Computed properties of Ge5S2SeTe2 (R-3m)

The starting structure is that of GeTe (Fm-3m), with 1/5 of the Te replaced by Se and 2/5 of the Te replaced by S in one ordered arrangement.

The geometry is from r2SCAN (VASP, 500 eV cutoff) under symmetry constraints. Single-point runs followed with the hybrid HSE06 (VASP). Values from PBEsol (VASP) and the machine-learned potential PET-MAD-S 1.6 follow a separate relaxation.

Computing times, on virtual CPUs of a shared AMD EPYC server
Method | k-points | One run
r2SCAN (VASP) | 7×7×7 | 3.3 min on 8 CPUs
PBEsol (VASP) | 7×7×7 | 2.9 min on 4 CPUs
TPSS (VASP) | 7×7×7 | 11 min on 1 CPU
TASK (VASP) | 7×7×7 | 9 min on 4 CPUs
HSE06 (VASP) | 4×4×4 | 54 min on 16 CPUs
PET-MAD-S 1.6 | n/a | under 1 s on 1 CPU
One run is the wall time to compute the 10-atom cell from scratch, at fixed geometry with those k-points, plus any analysis of its bands, orbitals and charges, which differs between methods.

A machine-learned potential finds that this structure, once disturbed, distorts and gains at least 29 meV per atom. Spin-orbit coupling is left out of the properties listed below, though the crystal holds Te. The formation energy's elemental references include the S8 molecule.

Band gap (eV): r2SCAN gives 0.22, HSE06 gives 0.43, PBEsol gives 0.00
Formation energy (eV/atom): r2SCAN gives −0.058, PBEsol gives −0.167, PET-MAD-S 1.6 gives −0.070
Volume per atom (Å³): r2SCAN gives 22.80, PBEsol gives 22.08, PET-MAD-S 1.6 gives 23.05
Bulk modulus (GPa): PET-MAD-S 1.6 gives 57

The r2SCAN gap is so narrow that the bands may be crossed or inverted.

At 0 K, PET-MAD-S 1.6 finds it unstable, with imaginary vibration at the zone centre (down to 136i cm⁻¹).

{"space_group": "R-3m (No. 166, hexagonal axes)", "abc_angstrom": [4.019, 4.019, 48.909], "angles": [90, 90, 120], "sites": [["S", "6c", 0, 0, 0.1968], ["Ge", "6c", 0, 0, 0.3007], ["Ge", "6c", 0, 0, 0.1065], ["Ge", "3b", 0, 0, 0.5], ["Se", "3a", 0, 0, 0], ["Te", "6c", 0, 0, 0.4029]]}